Relaxed structures: CuZnRhO4

One point defect at a time was put into CuZnRhO4: Cu vacancy; Zn vacancy; Zn-on-Rh antisite. The perfect cell has 28 atoms. Its lattice was held, and the atoms relaxed.

CuZnRhO4 (Imma), relaxed in r2SCAN (VASP):
{"group": "Imma", "cell": {"a": 5.716, "b": 6.014, "c": 8.816}, "sites": [["Cu", "4c", 0.25, 0.25, 0.25], ["O", "8h", 0, 0.0362, 0.2256], ["O", "8i", 0.2297, 0.25, 0.9787], ["Rh", "4a", 0, 0, 0], ["Zn", "4e", 0, 0.25, 0.6543]]}

CuZnRhO4 (Imma), relaxed in PBEsol (VASP):
{"group": "Imma", "cell": {"a": 5.683, "b": 6.0, "c": 8.837}, "sites": [["Cu", "4c", 0.25, 0.25, 0.25], ["O", "8h", 0, 0.0356, 0.2234], ["O", "8i", 0.2278, 0.25, 0.977], ["Rh", "4a", 0, 0, 0], ["Zn", "4e", 0, 0.25, 0.6573]]}

A neutral Cu vacancy in CuZnRhO4 (Imma), 28-atom cell, relaxed in r2SCAN (VASP):
{"group": "P2/m", "cell": {"a": 5.716, "b": 6.014, "c": 8.816, "beta": 90.0}, "sites": [["Cu", "1a", 0, 0, 0], ["Cu", "1f", 0, 0.5, 0.5], ["Cu", "1h", 0.5, 0.5, 0.5], ["O", "2m", 0.0206, 0, 0.2751], ["O", "2m", 0.4701, 0, 0.2677], ["O", "2n", 0.0214, 0.5, 0.2416], ["O", "2n", 0.4799, 0.5, 0.2215], ["O", "4o", 0.2237, 0.2241, 0.0284], ["O", "4o", 0.2583, 0.2849, 0.4756], ["Rh", "4o", 0.2502, 0.2489, 0.2452], ["Zn", "2m", 0.2566, 0, 0.5984], ["Zn", "2n", 0.2413, 0.5, 0.9066]]}

A neutral Cu vacancy in CuZnRhO4 (Imma), 28-atom cell, relaxed in PBEsol (VASP):
{"group": "P2/m", "cell": {"a": 5.683, "b": 6.0, "c": 8.837, "beta": 90.0}, "sites": [["Cu", "1a", 0, 0, 0], ["Cu", "1f", 0, 0.5, 0.5], ["Cu", "1h", 0.5, 0.5, 0.5], ["O", "2m", 0.0224, 0, 0.2763], ["O", "2m", 0.4696, 0, 0.269], ["O", "2n", 0.0213, 0.5, 0.2402], ["O", "2n", 0.4774, 0.5, 0.2202], ["O", "4o", 0.2252, 0.2235, 0.03], ["O", "4o", 0.2572, 0.2841, 0.473], ["Rh", "4o", 0.2497, 0.249, 0.2457], ["Zn", "2m", 0.2563, 0, 0.5955], ["Zn", "2n", 0.242, 0.5, 0.9091]]}

A neutral Zn vacancy in CuZnRhO4 (Imma), 28-atom cell, relaxed in r2SCAN (VASP):
27
Lattice="-5.7155 0 0 0 -6.0142 0 0 0 8.8162" pbc="T T T"
O -4.476 -4.511 0.095
O -1.24 -4.511 0.095
O 0 -2.786 1.986
O 0 -0.221 1.986
Cu -4.276 -1.504 2.212
Cu -1.44 -1.504 2.212
O -2.858 -2.712 2.488
O -2.858 -0.295 2.488
Zn 0 -4.511 3.025
O -4.171 -4.511 4.235
O -1.545 -4.511 4.235
Rh -2.858 -3.001 4.395
Rh -2.858 -0.006 4.395
O -4.162 -1.504 4.629
O -1.553 -1.504 4.629
Zn 0 -1.504 5.774
O -2.858 -5.799 6.409
O -2.858 -3.222 6.409
Cu -4.273 -4.511 6.616
Cu -1.443 -4.511 6.616
O 0 -5.795 6.79
O 0 -3.226 6.79
Zn -2.858 -1.504 7.499
O -4.429 -1.504 8.628
O -1.287 -1.504 8.628
Rh 0 -5.991 8.796
Rh 0 -3.03 8.796

A neutral Zn vacancy in CuZnRhO4 (Imma), 28-atom cell, relaxed in PBEsol (VASP):
27
Lattice="-5.6829 0 0 0 -6.0005 0 0 0 8.8367" pbc="T T T"
O -4.46 -4.5 0.092
O -1.223 -4.5 0.092
O 0 -2.785 1.973
O 0 -0.216 1.973
Cu -4.253 -1.5 2.221
Cu -1.43 -1.5 2.221
O -2.841 -2.711 2.516
O -2.841 -0.289 2.516
Zn 0 -4.5 3.015
O -4.138 -4.5 4.236
O -1.545 -4.5 4.236
Rh -2.841 -2.994 4.409
Rh -2.841 -0.007 4.409
O -4.129 -1.5 4.655
O -1.554 -1.5 4.655
Zn 0 -1.5 5.81
O -2.841 -5.791 6.405
O -2.841 -3.21 6.405
Cu -4.248 -4.5 6.636
Cu -1.435 -4.5 6.636
O 0 -5.79 6.823
O 0 -3.211 6.823
Zn -2.841 -1.5 7.487
O -4.402 -1.5 8.645
O -1.281 -1.5 8.645
Rh 0 -5.984 8.815
Rh 0 -3.017 8.815

A neutral Zn-on-Rh antisite in CuZnRhO4 (Imma), 28-atom cell, relaxed in r2SCAN (VASP):
{"group": "P2/m", "cell": {"a": 6.014, "b": 5.716, "c": 8.816, "beta": 90.0}, "sites": [["Cu", "4o", 0.2554, 0.2502, 0.2481], ["O", "2m", 0.0342, 0, 0.2253], ["O", "2m", 0.4618, 0, 0.2355], ["O", "2n", 0.0444, 0.5, 0.2738], ["O", "2n", 0.4725, 0.5, 0.2745], ["O", "4o", 0.2389, 0.2337, 0.9864], ["O", "4o", 0.2492, 0.2722, 0.5201], ["Rh", "1a", 0, 0, 0], ["Rh", "1f", 0, 0.5, 0.5], ["Rh", "1h", 0.5, 0.5, 0.5], ["Zn", "1d", 0.5, 0, 0], ["Zn", "2m", 0.2529, 0, 0.6539], ["Zn", "2n", 0.2379, 0.5, 0.8554]]}

A neutral Zn-on-Rh antisite in CuZnRhO4 (Imma), 28-atom cell, relaxed in PBEsol (VASP):
{"group": "P2/m", "cell": {"a": 6.0, "b": 5.683, "c": 8.837, "beta": 90.0}, "sites": [["Cu", "4o", 0.2558, 0.2507, 0.2475], ["O", "2m", 0.0327, 0, 0.2233], ["O", "2m", 0.4633, 0, 0.2329], ["O", "2n", 0.0434, 0.5, 0.2761], ["O", "2n", 0.4746, 0.5, 0.2765], ["O", "4o", 0.2372, 0.2343, 0.9872], ["O", "4o", 0.2492, 0.2734, 0.5201], ["Rh", "1a", 0, 0, 0], ["Rh", "1f", 0, 0.5, 0.5], ["Rh", "1h", 0.5, 0.5, 0.5], ["Zn", "1d", 0.5, 0, 0], ["Zn", "2m", 0.2534, 0, 0.6559], ["Zn", "2n", 0.2366, 0.5, 0.8538]]}
